Relaxed structures: HInO2

In HInO2, one In atom in 8 was replaced by Cd, Tl or Pb. All runs used one cell of 32 atoms, in which the atoms and the lattice relaxed.

HInO2 (P213), relaxed in r2SCAN (our DFT code):
{"group": "P2_13", "cell": {"a": 5.343}, "sites": [["H", "4a", 0.0257, 0.4743, 0.5257], ["In", "4a", 0.011, 0.989, 0.489], ["O", "4a", 0.1355, 0.1355, 0.1355], ["O", "4a", 0.137, 0.363, 0.637]]}

HInO2 (P213), relaxed in PBEsol (our DFT code):
{"group": "P2_13", "cell": {"a": 5.332}, "sites": [["H", "4a", 0.017, 0.517, 0.983], ["In", "4a", 0.0074, 0.0074, 0.0074], ["O", "4a", 0.1329, 0.8671, 0.3671], ["O", "4a", 0.1345, 0.6345, 0.8655]]}

HInO2 (P213), relaxed in GAM (VASP):
{"group": "P2_13", "cell": {"a": 5.459}, "sites": [["H", "4a", 0.0342, 0.5342, 0.9658], ["In", "4a", 0.0152, 0.0152, 0.0152], ["O", "4a", 0.1366, 0.8634, 0.3634], ["O", "4a", 0.1393, 0.6393, 0.8607]]}

HInO2 (P213), relaxed in r2SCAN+rVV10 (our DFT code):
{"group": "P2_13", "cell": {"a": 5.326}, "sites": [["H", "4a", 0.0244, 0.5244, 0.9756], ["In", "4a", 0.0103, 0.0103, 0.0103], ["O", "4a", 0.1355, 0.8645, 0.3645], ["O", "4a", 0.1368, 0.6368, 0.8632]]}

HInO2 (P213), relaxed in HISS (our DFT code):
{"group": "P2_13", "cell": {"a": 5.306}, "sites": [["H", "4a", 0.0279, 0.5279, 0.9721], ["In", "4a", 0.0124, 0.0124, 0.0124], ["O", "4a", 0.1368, 0.8632, 0.3632], ["O", "4a", 0.1377, 0.6377, 0.8623]]}

Cd substituting for In in HInO2 (P213), 1 in 8, spin-polarized, relaxed in r2SCAN (our DFT code):
{"group": "R3", "cell": {"a": 7.592, "c": 18.501}, "sites": [["Cd", "3a", 0, 0, 0.996], ["H", "3a", 0, 0, 0.2632], ["H", "3a", 0, 0, 0.7633], ["H", "9b", 0.0145, 0.5343, 0.7458], ["H", "9b", 0.0167, 0.5326, 0.2458], ["In", "3a", 0, 0, 0.495], ["In", "9b", 0.1605, 0.3411, 0.3354], ["In", "9b", 0.1609, 0.341, 0.8346], ["O", "3a", 0, 0, 0.1809], ["O", "3a", 0, 0, 0.3186], ["O", "3a", 0, 0, 0.6819], ["O", "3a", 0, 0, 0.8189], ["O", "9b", 0.0116, 0.2558, 0.4394], ["O", "9b", 0.0136, 0.2643, 0.9378], ["O", "9b", 0.0825, 0.683, 0.7282], ["O", "9b", 0.0901, 0.6808, 0.2271]]}

Cd substituting for In in HInO2 (P213), 1 in 8, spin-polarized, relaxed in PBEsol (our DFT code):
{"group": "R3", "cell": {"a": 7.57, "c": 18.463}, "sites": [["Cd", "3a", 0, 0, 0.9973], ["H", "3a", 0, 0, 0.259], ["H", "3a", 0, 0, 0.7592], ["H", "9b", 0.0092, 0.5228, 0.7472], ["H", "9b", 0.0104, 0.5195, 0.2474], ["In", "3a", 0, 0, 0.4969], ["In", "9b", 0.1627, 0.3389, 0.3345], ["In", "9b", 0.1629, 0.3387, 0.8343], ["O", "3a", 0, 0, 0.1825], ["O", "3a", 0, 0, 0.3172], ["O", "3a", 0, 0, 0.6831], ["O", "3a", 0, 0, 0.8175], ["O", "9b", 0.009, 0.2544, 0.4389], ["O", "9b", 0.0096, 0.2617, 0.9375], ["O", "9b", 0.0819, 0.6794, 0.7285], ["O", "9b", 0.0883, 0.6773, 0.2275]]}

Cd substituting for In in HInO2 (P213), 1 in 8, spin-polarized, relaxed in GAM (VASP):
{"group": "R3", "cell": {"a": 7.782, "c": 18.904}, "sites": [["Cd", "3a", 0, 0, 0.9939], ["H", "3a", 0, 0, 0.2675], ["H", "3a", 0, 0, 0.768], ["H", "9b", 0.0188, 0.5468, 0.7446], ["H", "9b", 0.0215, 0.5419, 0.2443], ["In", "3a", 0, 0, 0.493], ["In", "9b", 0.159, 0.3444, 0.8349], ["In", "9b", 0.1593, 0.3442, 0.3362], ["O", "3a", 0, 0, 0.1795], ["O", "3a", 0, 0, 0.3198], ["O", "3a", 0, 0, 0.6814], ["O", "3a", 0, 0, 0.8204], ["O", "9b", 0.0124, 0.2561, 0.4395], ["O", "9b", 0.0163, 0.27, 0.9373], ["O", "9b", 0.081, 0.6867, 0.7285], ["O", "9b", 0.0901, 0.6812, 0.2268]]}

Cd substituting for In in HInO2 (P213), 1 in 8, spin-polarized, relaxed in r2SCAN+rVV10 (our DFT code):
{"group": "R3", "cell": {"a": 7.565, "c": 18.438}, "sites": [["Cd", "3a", 0, 0, 0.9964], ["H", "3a", 0, 0, 0.2626], ["H", "3a", 0, 0, 0.7626], ["H", "9b", 0.0139, 0.5326, 0.7459], ["H", "9b", 0.0157, 0.531, 0.2461], ["In", "3a", 0, 0, 0.4953], ["In", "9b", 0.1607, 0.3406, 0.3352], ["In", "9b", 0.1613, 0.3405, 0.8345], ["O", "3a", 0, 0, 0.181], ["O", "3a", 0, 0, 0.3185], ["O", "3a", 0, 0, 0.6819], ["O", "3a", 0, 0, 0.8187], ["O", "9b", 0.0116, 0.2558, 0.4394], ["O", "9b", 0.0135, 0.2639, 0.9378], ["O", "9b", 0.0827, 0.6827, 0.7281], ["O", "9b", 0.09, 0.6806, 0.2272]]}

Cd substituting for In in HInO2 (P213), 1 in 8, spin-polarized, relaxed in HSE06 (our DFT code):
{"group": "R3", "cell": {"a": 7.588, "c": 18.497}, "sites": [["Cd", "3a", 0, 0, 0.9959], ["H", "3a", 0, 0, 0.2639], ["H", "3a", 0, 0, 0.7638], ["H", "9b", 0.0149, 0.5358, 0.7457], ["H", "9b", 0.018, 0.5351, 0.2455], ["In", "3a", 0, 0, 0.4943], ["In", "9b", 0.1602, 0.3417, 0.3358], ["In", "9b", 0.1606, 0.3418, 0.8345], ["O", "3a", 0, 0, 0.181], ["O", "3a", 0, 0, 0.3188], ["O", "3a", 0, 0, 0.6817], ["O", "3a", 0, 0, 0.8188], ["O", "9b", 0.0115, 0.2559, 0.4394], ["O", "9b", 0.0144, 0.2649, 0.9377], ["O", "9b", 0.0826, 0.6832, 0.7282], ["O", "9b", 0.0905, 0.6816, 0.2271]]}

Cd substituting for In in HInO2 (P213), 1 in 8, spin-polarized, relaxed in HISS (our DFT code):
{"group": "R3", "cell": {"a": 7.542, "c": 18.388}, "sites": [["Cd", "3a", 0, 0, 0.9958], ["H", "3a", 0, 0, 0.2646], ["H", "3a", 0, 0, 0.7645], ["H", "9b", 0.0159, 0.5379, 0.7455], ["H", "9b", 0.0191, 0.5377, 0.2452], ["In", "3a", 0, 0, 0.4939], ["In", "9b", 0.16, 0.3421, 0.3361], ["In", "9b", 0.1605, 0.3422, 0.8343], ["O", "3a", 0, 0, 0.1804], ["O", "3a", 0, 0, 0.3191], ["O", "3a", 0, 0, 0.6811], ["O", "3a", 0, 0, 0.8191], ["O", "9b", 0.0131, 0.2568, 0.4397], ["O", "9b", 0.0166, 0.266, 0.9379], ["O", "9b", 0.0829, 0.6843, 0.7281], ["O", "9b", 0.0911, 0.6828, 0.227]]}

Tl substituting for In in HInO2 (P213), 1 in 8, relaxed in r2SCAN (our DFT code):
{"group": "R3", "cell": {"a": 7.609, "c": 18.526}, "sites": [["H", "3a", 0, 0, 0.2638], ["H", "3a", 0, 0, 0.764], ["H", "9b", 0.0129, 0.5333, 0.7466], ["H", "9b", 0.0197, 0.5346, 0.2448], ["In", "3a", 0, 0, 0.4943], ["In", "9b", 0.1605, 0.3421, 0.8347], ["In", "9b", 0.1607, 0.3413, 0.3356], ["O", "3a", 0, 0, 0.181], ["O", "3a", 0, 0, 0.3189], ["O", "3a", 0, 0, 0.6824], ["O", "3a", 0, 0, 0.8196], ["O", "9b", 0.0109, 0.2557, 0.4392], ["O", "9b", 0.015, 0.2659, 0.9379], ["O", "9b", 0.0827, 0.6826, 0.7287], ["O", "9b", 0.0906, 0.6816, 0.2269], ["Tl", "3a", 0, 0, 0.9932]]}

Tl substituting for In in HInO2 (P213), 1 in 8, relaxed in PBEsol (our DFT code):
{"group": "R3", "cell": {"a": 7.592, "c": 18.498}, "sites": [["H", "3a", 0, 0, 0.2598], ["H", "3a", 0, 0, 0.7599], ["H", "9b", 0.0067, 0.521, 0.7481], ["H", "9b", 0.0148, 0.5243, 0.246], ["In", "3a", 0, 0, 0.496], ["In", "9b", 0.1626, 0.3392, 0.3348], ["In", "9b", 0.1626, 0.3397, 0.8342], ["O", "3a", 0, 0, 0.1823], ["O", "3a", 0, 0, 0.3175], ["O", "3a", 0, 0, 0.6836], ["O", "3a", 0, 0, 0.8181], ["O", "9b", 0.0078, 0.254, 0.4387], ["O", "9b", 0.0117, 0.2639, 0.9374], ["O", "9b", 0.0811, 0.6792, 0.7291], ["O", "9b", 0.0893, 0.6784, 0.2273], ["Tl", "3a", 0, 0, 0.9956]]}

Tl substituting for In in HInO2 (P213), 1 in 8, relaxed in GAM (VASP):
{"group": "R3", "cell": {"a": 7.779, "c": 18.938}, "sites": [["H", "3a", 0, 0, 0.2678], ["H", "3a", 0, 0, 0.7684], ["H", "9b", 0.0186, 0.5459, 0.7451], ["H", "9b", 0.0249, 0.5457, 0.2434], ["In", "3a", 0, 0, 0.4922], ["In", "9b", 0.1578, 0.3452, 0.8352], ["In", "9b", 0.1582, 0.3442, 0.3364], ["O", "3a", 0, 0, 0.1802], ["O", "3a", 0, 0, 0.32], ["O", "3a", 0, 0, 0.6818], ["O", "3a", 0, 0, 0.8208], ["O", "9b", 0.0124, 0.2565, 0.4393], ["O", "9b", 0.0162, 0.2669, 0.938], ["O", "9b", 0.0836, 0.6863, 0.7285], ["O", "9b", 0.092, 0.6848, 0.2266], ["Tl", "3a", 0, 0, 0.9908]]}

Tl substituting for In in HInO2 (P213), 1 in 8, relaxed in r2SCAN+rVV10 (our DFT code):
{"group": "R3", "cell": {"a": 7.584, "c": 18.465}, "sites": [["H", "3a", 0, 0, 0.2632], ["H", "3a", 0, 0, 0.7636], ["H", "9b", 0.0122, 0.5319, 0.7467], ["H", "9b", 0.0191, 0.5332, 0.245], ["In", "3a", 0, 0, 0.4946], ["In", "9b", 0.1609, 0.3417, 0.8346], ["In", "9b", 0.161, 0.3409, 0.3354], ["O", "3a", 0, 0, 0.181], ["O", "3a", 0, 0, 0.3188], ["O", "3a", 0, 0, 0.6824], ["O", "3a", 0, 0, 0.8195], ["O", "9b", 0.011, 0.2558, 0.4392], ["O", "9b", 0.0151, 0.2659, 0.9379], ["O", "9b", 0.0827, 0.6823, 0.7287], ["O", "9b", 0.0905, 0.6814, 0.2269], ["Tl", "3a", 0, 0, 0.9936]]}

Tl substituting for In in HInO2 (P213), 1 in 8, relaxed in HSE06 (our DFT code):
{"group": "R3", "cell": {"a": 7.599, "c": 18.512}, "sites": [["H", "3a", 0, 0, 0.2643], ["H", "3a", 0, 0, 0.7646], ["H", "9b", 0.0142, 0.5353, 0.7463], ["H", "9b", 0.0205, 0.5361, 0.2447], ["In", "3a", 0, 0, 0.4937], ["In", "9b", 0.1599, 0.3428, 0.8348], ["In", "9b", 0.1601, 0.3419, 0.3358], ["O", "3a", 0, 0, 0.1811], ["O", "3a", 0, 0, 0.319], ["O", "3a", 0, 0, 0.6824], ["O", "3a", 0, 0, 0.8196], ["O", "9b", 0.0117, 0.2561, 0.4392], ["O", "9b", 0.0154, 0.2653, 0.9382], ["O", "9b", 0.0838, 0.6827, 0.7285], ["O", "9b", 0.0909, 0.6819, 0.2269], ["Tl", "3a", 0, 0, 0.9924]]}

Tl substituting for In in HInO2 (P213), 1 in 8, relaxed in HISS (our DFT code):
{"group": "R3", "cell": {"a": 7.551, "c": 18.39}, "sites": [["H", "3a", 0, 0, 0.2649], ["H", "3a", 0, 0, 0.7653], ["H", "9b", 0.0154, 0.537, 0.746], ["H", "9b", 0.0212, 0.5374, 0.2445], ["In", "3a", 0, 0, 0.4934], ["In", "9b", 0.1598, 0.3432, 0.8349], ["In", "9b", 0.1599, 0.3422, 0.3358], ["O", "3a", 0, 0, 0.1805], ["O", "3a", 0, 0, 0.3193], ["O", "3a", 0, 0, 0.6818], ["O", "3a", 0, 0, 0.82], ["O", "9b", 0.0139, 0.2573, 0.4395], ["O", "9b", 0.0175, 0.2662, 0.9385], ["O", "9b", 0.0844, 0.6833, 0.7284], ["O", "9b", 0.0912, 0.6824, 0.2269], ["Tl", "3a", 0, 0, 0.9917]]}

Pb substituting for In in HInO2 (P213), 1 in 8, spin-polarized, relaxed in r2SCAN (our DFT code):
{"group": "R3", "cell": {"a": 7.661, "c": 18.561}, "sites": [["H", "3a", 0, 0, 0.2642], ["H", "3a", 0, 0, 0.7649], ["H", "9b", 0.0074, 0.5343, 0.7477], ["H", "9b", 0.0219, 0.537, 0.244], ["In", "3a", 0, 0, 0.4938], ["In", "9b", 0.1592, 0.3424, 0.3356], ["In", "9b", 0.1606, 0.3431, 0.8343], ["O", "3a", 0, 0, 0.1791], ["O", "3a", 0, 0, 0.3188], ["O", "3a", 0, 0, 0.6819], ["O", "3a", 0, 0, 0.8201], ["O", "9b", 0.0067, 0.2537, 0.4389], ["O", "9b", 0.016, 0.2687, 0.937], ["O", "9b", 0.0733, 0.6838, 0.7303], ["O", "9b", 0.0911, 0.6821, 0.2266], ["Pb", "3a", 0, 0, 0.9942]]}

Pb substituting for In in HInO2 (P213), 1 in 8, spin-polarized, relaxed in GAM (VASP):
{"group": "R3", "cell": {"a": 7.831, "c": 18.987}, "sites": [["H", "3a", 0, 0, 0.268], ["H", "3a", 0, 0, 0.7693], ["H", "9b", 0.0138, 0.5471, 0.7461], ["H", "9b", 0.0267, 0.5473, 0.2427], ["In", "3a", 0, 0, 0.4916], ["In", "9b", 0.1575, 0.3451, 0.3365], ["In", "9b", 0.1578, 0.3462, 0.8348], ["O", "3a", 0, 0, 0.1787], ["O", "3a", 0, 0, 0.3199], ["O", "3a", 0, 0, 0.6815], ["O", "3a", 0, 0, 0.8215], ["O", "9b", 0.009, 0.255, 0.439], ["O", "9b", 0.0168, 0.2691, 0.9373], ["O", "9b", 0.0762, 0.6872, 0.7299], ["O", "9b", 0.0923, 0.6852, 0.2263], ["Pb", "3a", 0, 0, 0.9915]]}

Pb substituting for In in HInO2 (P213), 1 in 8, spin-polarized, relaxed in r2SCAN+rVV10 (our DFT code):
{"group": "R3", "cell": {"a": 7.635, "c": 18.499}, "sites": [["H", "3a", 0, 0, 0.2636], ["H", "3a", 0, 0, 0.7643], ["H", "9b", 0.0066, 0.5324, 0.7479], ["H", "9b", 0.0211, 0.5357, 0.2442], ["In", "3a", 0, 0, 0.4942], ["In", "9b", 0.1594, 0.3419, 0.3354], ["In", "9b", 0.161, 0.3424, 0.8343], ["O", "3a", 0, 0, 0.1791], ["O", "3a", 0, 0, 0.3186], ["O", "3a", 0, 0, 0.6818], ["O", "3a", 0, 0, 0.8199], ["O", "9b", 0.0066, 0.2537, 0.4389], ["O", "9b", 0.0159, 0.2683, 0.937], ["O", "9b", 0.0733, 0.6834, 0.7303], ["O", "9b", 0.091, 0.6819, 0.2266], ["Pb", "3a", 0, 0, 0.9949]]}

Pb substituting for In in HInO2 (P213), 1 in 8, spin-polarized, relaxed in HISS (our DFT code):
{"group": "R3", "cell": {"a": 7.61, "c": 18.405}, "sites": [["H", "3a", 0, 0, 0.2652], ["H", "3a", 0, 0, 0.7661], ["H", "9b", 0.0094, 0.5398, 0.7472], ["H", "9b", 0.0234, 0.5401, 0.2436], ["In", "3a", 0, 0, 0.4929], ["In", "9b", 0.1578, 0.3435, 0.3361], ["In", "9b", 0.1599, 0.3444, 0.8343], ["O", "3a", 0, 0, 0.1785], ["O", "3a", 0, 0, 0.3193], ["O", "3a", 0, 0, 0.6811], ["O", "3a", 0, 0, 0.8206], ["O", "9b", 0.0081, 0.2545, 0.4393], ["O", "9b", 0.0178, 0.2688, 0.9372], ["O", "9b", 0.0728, 0.6859, 0.7303], ["O", "9b", 0.0918, 0.6833, 0.2266], ["Pb", "3a", 0, 0, 0.9924]]}
